Relaxed structures: CuBiOTe

Films of CuBiOTe with (100) faces were cut to different thicknesses. Each has the bulk's composition, and bare surfaces. Indices refer to the conventional cell of the ordered crystal (P4/nmm). The in-plane lattice was held at the bulk's, and all atoms relaxed.

CuBiOTe (P4/nmm), relaxed in PBE (GPAW):
{"group": "P4/nmm", "origin": 2, "cell": {"a": 4.054, "c": 9.719}, "sites": [["Bi", "2c", 0.25, 0.25, 0.8736], ["Cu", "2b", 0.25, 0.75, 0.5], ["O", "2a", 0.25, 0.75, 0], ["Te", "2c", 0.25, 0.25, 0.3214]]}

The (100) surface of CuBiOTe (P4/nmm), 4.1 Å film, relaxed in PBE (GPAW):
8
Lattice="4.0535 0 0 0 9.7195 0 0 0 15.0304" pbc="T T F"
Te 0 3.118 6.273
O 2.027 9.594 6.541
Bi 0 8.412 6.932
Cu 2.027 4.358 7.157
Cu 0 5.361 7.874
Bi 2.027 1.308 8.098
O 0 0.125 8.489
Te 2.027 6.601 8.758

The (100) surface of CuBiOTe (P4/nmm), 6.1 Å film, relaxed in PBE (GPAW):
12
Lattice="4.0535 0 0 0 9.7195 0 0 0 17.0607" pbc="T T F"
Te 0 3.183 6.256
O 2.027 0.008 6.672
Bi 0 8.709 6.684
Cu 2.027 4.477 7.081
O 0 0.134 8.53
Bi 2.027 1.492 8.53
Cu 0 4.574 8.53
Te 2.027 6.683 8.53
Cu 2.027 4.477 9.979
O 2.027 0.008 10.389
Bi 0 8.709 10.377
Te 0 3.183 10.805

The (100) surface of CuBiOTe (P4/nmm), 8.1 Å film, relaxed in PBE (GPAW):
16
Lattice="4.0535 0 0 0 9.7195 0 0 0 19.0911" pbc="T T F"
Te 0 3.007 6.376
O 2.027 9.595 6.581
Bi 0 8.511 6.734
Cu 2.027 4.32 7.158
Bi 2.027 1.275 8.286
Te 2.027 6.578 8.349
O 0 9.676 8.514
Cu 0 4.697 8.613
Cu 2.027 5.022 10.478
O 2.027 0.043 10.577
Te 0 3.141 10.742
Bi 0 8.445 10.806
Cu 0 5.399 11.933
Bi 2.027 1.209 12.357
O 0 0.125 12.511
Te 2.027 6.713 12.715
